Hf3ZrSe4Te4 (Cm)

The starting structure is that of HfSe2 (P-3m1), with 1/2 of the Se replaced by Te and 1/4 of the Hf replaced by Zr in one ordered arrangement.

How was it computed?
The geometry is from PBE+D3(BJ) (VASP, 450 eV cutoff) under symmetry constraints. Single-point runs followed with rSCAN (VASP).

Computing times, on virtual CPUs of a shared server
Method | k-points | One run
PBE+D3(BJ) (VASP) | 8×5×8 | 3 min on 8 CPUs
rSCAN (VASP) | 8×5×8 | 4.6 min on 16 CPUs
One run is the wall time to compute the 12-atom cell from scratch, at fixed geometry with those k-points, plus any analysis of its bands, orbitals and charges, which differs between methods.

The density of states is a broadened average over interpolated bands, and can be 20% or more from the value at the Fermi level itself.

What does the calculation predict?
Property | PBE+D3(BJ) | rSCAN
Formation energy (eV/atom) | −1.075 | n/a
Volume per atom (Å³) | 26.61 | n/a
Density of states within 0.4 eV of E_F (states/eV per atom) | 0.23 | 0.17

It has no band gap in PBE+D3(BJ).

Where are the atoms?
The crystal is monoclinic (Cm). Its primitive cell in POSCAR format:
Hf3ZrSe4Te4
1.0
0 3.7891 0
-1.6325 0 6.3705
13.2417 -1.8946 -0.0464
Se Zr Te Hf
4 1 4 3
Direct
0.4332 0.7597 0.8665
0.8119 0.4798 0.6238
0.9349 0.2736 0.8698
0.6918 0.0227 0.3835
0.9923 0.9924 0.9846
0.3239 0.9906 0.6478
0.5665 0.2332 0.133
0.0674 0.7377 0.1348
0.18 0.5118 0.36
0.4942 0.496 0.9885
0.2521 0.2511 0.5042
0.7517 0.7514 0.5035